Relaxed structures: CaMg2Cu4

Films of CaMg2Cu4 were cut with (100) or (101) faces. Each has the bulk's composition, and bare surfaces. Indices refer to the conventional cell of the ordered crystal (I4/mcm). The in-plane lattice was held at the bulk's, and all atoms relaxed.

CaMg2Cu4 (I4/mcm), relaxed in PBEsol:
{"group": "I4/mcm", "cell": {"a": 7.677, "c": 8.044}, "sites": [["Ca", "4a", 0, 0, 0.25], ["Cu", "16l", 0.1392, 0.3608, 0.3319], ["Mg", "8h", 0.1574, 0.3426, 0]]}

The (100) surface of CaMg2Cu4 (I4/mcm), 7.7 Å film, relaxed in r2SCAN:
28
Lattice="7.7225 0 0 0 8.0748 0 0 0 19.2562" pbc="T T F"
Mg 1.26 0 6.356
Mg 6.463 4.037 6.356
Cu 6.737 1.27 6.728
Cu 0.986 2.768 6.728
Cu 0.986 5.307 6.728
Cu 6.737 6.805 6.728
Ca 3.861 2.019 7.718
Ca 3.861 6.056 7.718
Cu 1.076 1.339 8.706
Cu 6.647 2.699 8.706
Cu 6.647 5.376 8.706
Cu 1.076 6.736 8.706
Mg 6.492 0 8.983
Mg 1.23 4.037 8.983
Mg 2.631 0 10.273
Mg 5.091 4.037 10.273
Cu 4.937 1.339 10.55
Cu 2.786 2.699 10.55
Cu 2.786 5.376 10.55
Cu 4.937 6.736 10.55
Ca 0 2.019 11.538
Ca 0 6.056 11.538
Cu 2.876 1.27 12.528
Cu 4.847 2.768 12.528
Cu 4.847 5.307 12.528
Cu 2.876 6.805 12.528
Mg 5.121 0 12.9
Mg 2.601 4.037 12.9

The (100) surface of CaMg2Cu4 (I4/mcm), 7.7 Å film, relaxed in PBEsol:
28
Lattice="7.6775 0 0 0 8.0441 0 0 0 19.2562" pbc="T T F"
Mg 1.27 0 6.365
Mg 6.407 4.022 6.365
Cu 6.696 1.262 6.735
Cu 0.981 2.76 6.735
Cu 0.981 5.285 6.735
Cu 6.696 6.782 6.735
Ca 3.839 2.011 7.743
Ca 3.839 6.033 7.743
Cu 1.071 1.337 8.712
Cu 6.607 2.685 8.712
Cu 6.607 5.359 8.712
Cu 1.071 6.707 8.712
Mg 6.455 0 8.988
Mg 1.223 4.022 8.988
Mg 2.616 0 10.268
Mg 5.062 4.022 10.268
Cu 4.909 1.337 10.545
Cu 2.768 2.685 10.545
Cu 2.768 5.359 10.545
Cu 4.909 6.707 10.545
Ca 0 2.011 11.513
Ca 0 6.033 11.513
Cu 2.858 1.262 12.521
Cu 4.82 2.76 12.521
Cu 4.82 5.285 12.521
Cu 2.858 6.782 12.521
Mg 5.109 0 12.891
Mg 2.568 4.022 12.891

The (101) surface of CaMg2Cu4 (I4/mcm), 11.1 Å film, relaxed in r2SCAN:
28
Lattice="6.7911 0.0035 0 -2.4036 6.3515 0 0 0 23.7876" pbc="T T F"
Cu 5.643 0.212 6.778
Mg 3.362 1.327 7.21
Ca 1.158 4.066 7.507
Cu 0.896 0.989 7.643
Cu 5.618 2.279 8.13
Mg 4.58 4.714 8.084
Cu 2.54 6.28 9.02
Cu -0.077 6.154 9.212
Mg 0.21 1.391 10.094
Cu -0.601 3.882 10.075
Ca 3.585 2.272 10.456
Cu 4.177 5.225 10.743
Mg 1.577 5.057 11.085
Cu 1.789 0.051 11.651
Cu 1.049 2.681 12.136
Mg -1.142 4.027 12.702
Cu 3.048 3.863 13.045
Ca 6.044 0.465 13.332
Mg 2.628 1.342 13.694
Cu 1.035 5.203 13.713
Cu 0.511 2.93 14.575
Cu 4.686 2.808 14.767
Cu 4.011 0.458 15.658
Mg 2.645 4.374 15.703
Cu 1.942 1.744 16.144
Ca -0.724 5.018 16.28
Mg -0.524 1.406 16.578
Cu 3.986 2.525 17.009

The (101) surface of CaMg2Cu4 (I4/mcm), 11.1 Å film, relaxed in PBEsol:
28
Lattice="6.7564 0.0001 0 -2.3945 6.3179 0 0 0 23.7876" pbc="T T F"
Cu 5.588 0.19 6.782
Mg 3.327 1.331 7.227
Cu 0.87 0.976 7.65
Ca 1.141 4.039 7.563
Cu 5.579 2.259 8.142
Mg 4.541 4.681 8.099
Cu 2.515 6.253 9.032
Cu -0.085 6.123 9.226
Mg 0.204 1.377 10.101
Cu -0.602 3.854 10.082
Ca 3.567 2.251 10.467
Cu 4.151 5.183 10.758
Mg 1.568 5.032 11.085
Cu 1.779 0.05 11.659
Cu 1.043 2.666 12.128
Mg -1.14 4.002 12.702
Cu 3.033 3.851 13.03
Ca 6.012 0.465 13.321
Mg 2.618 1.339 13.686
Cu 1.03 5.18 13.705
Cu 0.513 2.911 14.561
Cu 4.669 2.782 14.756
Cu 4 0.457 15.646
Mg 2.643 4.354 15.688
Cu 1.952 1.74 16.138
Ca -0.714 4.996 16.225
Mg -0.505 1.385 16.561
Cu 3.991 2.526 17.005
